Relaxed structures: MnBi2Se2Te2

Sheets with different numbers of (0001) layers were taken from layered MnBi2Se2Te2, stacked as in the bulk. Indices refer to the conventional cell of the ordered crystal (R-3m). Each sheet stands free in vacuum, and its atoms and in-plane lattice relaxed.

A sheet of MnBi2Se2Te2 (R-3m), 1 layer, spin-polarized, relaxed in PBE+D3(BJ) (VASP):
7
Lattice="4.159 0 0 -2.0795 3.6018 0 0 0 23.5125" pbc="T T F"
Se 0 0 6.468
Bi 2.079 1.201 8.01
Te 0 2.401 10.211
Mn 0 0 11.756
Te 2.079 1.201 13.302
Bi 0 2.401 15.502
Se 0 0 17.044

A sheet of MnBi2Se2Te2 (R-3m), 2 layers, spin-polarized, relaxed in PBE+D3(BJ) (VASP):
14
Lattice="4.1654 0 0 -2.0827 3.6073 0 0 0 36.4671" pbc="T T F"
Se 0 0 6.437
Bi 2.083 1.202 7.975
Te 0 2.405 10.174
Mn 0 0 11.716
Te 2.083 1.202 13.26
Bi 0 2.405 15.453
Se 0 0 16.997
Se 2.083 1.202 19.47
Bi 0 2.405 21.014
Te 0 0 23.207
Mn 2.083 1.202 24.751
Te 0 2.405 26.293
Bi 0 0 28.492
Se 2.083 1.202 30.03
